Relaxed structures: Hf2TiSe6

Sheets with different numbers of (0001) layers were taken from layered Hf2TiSe6, stacked as in the bulk. Each sheet stands free in vacuum, and its atoms and in-plane lattice relaxed.

Hf2TiSe6 (P-31m), relaxed in rVV10 (our DFT code):
{"group": "P-31m", "cell": {"a": 6.461, "c": 6.154}, "sites": [["Hf", "2c", "1/3", "2/3", 0], ["Se", "6k", 0, 0.3236, 0.2556], ["Ti", "1a", 0, 0, 0]]}

Hf2TiSe6 (P-31m), relaxed in r2SCAN+D3(BJ) (our DFT code):
{"group": "P-31m", "cell": {"a": 6.387, "c": 6.15}, "sites": [["Hf", "2c", "1/3", "2/3", 0], ["Se", "6k", 0, 0.3236, 0.2508], ["Ti", "1a", 0, 0, 0]]}

A sheet of Hf2TiSe6 (P-31m), 1 layer, relaxed in HSE06+D3 (VASP):
9
Lattice="6.3702 0 0 -3.1851 5.5168 0 0 0 16.1461" pbc="T T F"
Se 2.056 0 6.531
Se -1.028 1.781 6.531
Se 2.157 3.736 6.531
Ti 0 0 8.073
Hf 3.185 1.839 8.073
Hf 0 3.678 8.073
Se 4.314 0 9.615
Se 1.028 1.781 9.615
Se -2.157 3.736 9.615

A sheet of Hf2TiSe6 (P-31m), 1 layer, relaxed in rVV10 (our DFT code):
9
Lattice="6.4614 0 0 -3.2307 5.5958 0 0 0 16.1461" pbc="T T F"
Se 2.089 0 6.501
Se -1.045 1.81 6.501
Se 2.186 3.786 6.501
Ti 0 0 8.073
Hf 3.231 1.865 8.073
Hf 0 3.731 8.073
Se 4.372 0 9.645
Se 1.045 1.81 9.645
Se -2.186 3.786 9.645

A sheet of Hf2TiSe6 (P-31m), 1 layer, relaxed in r2SCAN+D3(BJ) (our DFT code):
9
Lattice="6.4002 0 0 -3.2001 5.5427 0 0 0 16.1461" pbc="T T F"
Se 2.07 0 6.531
Se -1.035 1.793 6.531
Se 2.165 3.75 6.531
Ti 0 0 8.073
Hf 3.2 1.848 8.073
Hf 0 3.695 8.073
Se 4.33 0 9.615
Se 1.035 1.793 9.615
Se -2.165 3.75 9.615

A sheet of Hf2TiSe6 (P-31m), 2 layers, relaxed in HSE06+D3 (VASP):
18
Lattice="6.3649 0 0 -3.1824 5.5122 0 0 0 22.2996" pbc="T T F"
Se 2.051 0 6.445
Se -1.026 1.776 6.445
Se 2.157 3.736 6.445
Ti 0 0 8.003
Hf 3.182 1.837 7.983
Hf 0 3.675 7.983
Se 4.306 0 9.529
Se 1.029 1.783 9.529
Se -2.153 3.729 9.529
Se 2.058 0 12.77
Se -1.029 1.783 12.77
Se 2.153 3.729 12.77
Ti 0 0 14.297
Hf 3.182 1.837 14.317
Hf 0 3.675 14.317
Se 4.314 0 15.854
Se 1.026 1.776 15.854
Se -2.157 3.736 15.854

A sheet of Hf2TiSe6 (P-31m), 2 layers, relaxed in rVV10 (our DFT code):
18
Lattice="6.4615 0 0 -3.2307 5.5958 0 0 0 22.2996" pbc="T T F"
Se 2.077 0 6.496
Se -1.038 1.799 6.496
Se 2.192 3.797 6.496
Hf 3.231 1.865 8.041
Hf 0 3.731 8.041
Ti 0 0 8.131
Se 4.359 0 9.642
Se 1.051 1.821 9.642
Se -2.179 3.775 9.642
Se 2.103 0 12.658
Se -1.051 1.821 12.658
Se 2.179 3.775 12.658
Ti 0 0 14.169
Hf 3.231 1.865 14.259
Hf 0 3.731 14.259
Se 4.385 0 15.803
Se 1.038 1.799 15.803
Se -2.192 3.797 15.803

A sheet of Hf2TiSe6 (P-31m), 2 layers, relaxed in r2SCAN+D3(BJ) (our DFT code):
18
Lattice="6.3934 0 0 -3.1967 5.5369 0 0 0 22.2996" pbc="T T F"
Se 2.061 0 6.525
Se -1.03 1.785 6.525
Se 2.166 3.752 6.525
Ti 0 0 8.103
Hf 3.197 1.846 8.053
Hf 0 3.691 8.053
Se 4.318 0 9.61
Se 1.038 1.798 9.61
Se -2.159 3.739 9.61
Se 2.076 0 12.689
Se -1.038 1.798 12.689
Se 2.159 3.739 12.689
Ti 0 0 14.197
Hf 3.197 1.846 14.246
Hf 0 3.691 14.246
Se 4.333 0 15.775
Se 1.03 1.785 15.775
Se -2.166 3.752 15.775

A sheet of Hf2TiSe6 (P-31m), 4 layers, relaxed in HSE06+D3 (VASP):
36
Lattice="6.3614 0 0 -3.1807 5.5091 0 0 0 34.6066" pbc="T T F"
Se 2.05 0 6.288
Se -1.025 1.775 6.288
Se 2.156 3.734 6.288
Ti 0 0 7.848
Hf 3.181 1.836 7.826
Hf 0 3.673 7.826
Se 4.304 0 9.374
Se 1.029 1.782 9.374
Se -2.152 3.727 9.374
Se 2.054 0 12.612
Se -1.027 1.779 12.612
Se 2.154 3.731 12.612
Ti 0 0 14.154
Hf 3.181 1.836 14.152
Hf 0 3.673 14.152
Se 4.307 0 15.694
Se 1.027 1.779 15.694
Se -2.154 3.73 15.694
Se 2.054 0 18.913
Se -1.027 1.779 18.913
Se 2.154 3.73 18.913
Ti 0 0 20.453
Hf 3.181 1.836 20.454
Hf 0 3.673 20.454
Se 4.308 0 21.995
Se 1.027 1.779 21.995
Se -2.154 3.731 21.995
Se 2.058 0 25.233
Se -1.029 1.782 25.233
Se 2.152 3.727 25.233
Ti 0 0 26.759
Hf 3.181 1.836 26.78
Hf 0 3.673 26.78
Se 4.312 0 28.318
Se 1.025 1.775 28.318
Se -2.156 3.734 28.318

A sheet of Hf2TiSe6 (P-31m), 4 layers, relaxed in rVV10 (our DFT code):
36
Lattice="6.461 0 0 -3.2305 5.5954 0 0 0 34.6066" pbc="T T F"
Se 2.076 0 6.49
Se -1.038 1.798 6.49
Se 2.193 3.798 6.49
Hf 3.231 1.865 8.033
Hf 0 3.73 8.033
Ti 0 0 8.13
Se 4.358 0 9.636
Se 1.052 1.821 9.636
Se -2.179 3.774 9.636
Se 2.09 0 12.651
Se -1.045 1.81 12.651
Se 2.185 3.785 12.651
Ti 0 0 14.228
Hf 3.231 1.865 14.223
Hf 0 3.73 14.223
Se 4.37 0 15.797
Se 1.046 1.811 15.797
Se -2.185 3.784 15.797
Se 2.091 0 18.809
Se -1.046 1.811 18.809
Se 2.185 3.784 18.809
Ti 0 0 20.379
Hf 3.231 1.865 20.384
Hf 0 3.73 20.384
Se 4.371 0 21.956
Se 1.045 1.81 21.956
Se -2.185 3.785 21.956
Se 2.103 0 24.971
Se -1.052 1.821 24.971
Se 2.179 3.774 24.971
Ti 0 0 26.477
Hf 3.231 1.865 26.573
Hf 0 3.73 26.573
Se 4.385 0 28.117
Se 1.038 1.798 28.117
Se -2.193 3.798 28.117

A sheet of Hf2TiSe6 (P-31m), 4 layers, relaxed in r2SCAN+D3(BJ) (our DFT code):
36
Lattice="6.39 0 0 -3.195 5.5339 0 0 0 34.6066" pbc="T T F"
Se 2.059 0 6.52
Se -1.03 1.784 6.52
Se 2.165 3.75 6.52
Hf 3.195 1.845 8.049
Hf 0 3.689 8.049
Ti 0 0 8.1
Se 4.315 0 9.607
Se 1.037 1.797 9.607
Se -2.158 3.737 9.607
Se 2.068 0 12.683
Se -1.034 1.791 12.683
Se 2.161 3.743 12.683
Ti 0 0 14.226
Hf 3.195 1.845 14.224
Hf 0 3.689 14.224
Se 4.322 0 15.766
Se 1.034 1.791 15.766
Se -2.161 3.743 15.766
Se 2.068 0 18.84
Se -1.034 1.791 18.84
Se 2.161 3.743 18.84
Ti 0 0 20.381
Hf 3.195 1.845 20.382
Hf 0 3.689 20.382
Se 4.322 0 21.924
Se 1.034 1.791 21.924
Se -2.161 3.743 21.924
Se 2.075 0 25
Se -1.037 1.797 25
Se 2.158 3.737 25
Ti 0 0 26.507
Hf 3.195 1.845 26.558
Hf 0 3.689 26.558
Se 4.331 0 28.087
Se 1.03 1.784 28.087
Se -2.165 3.75 28.087
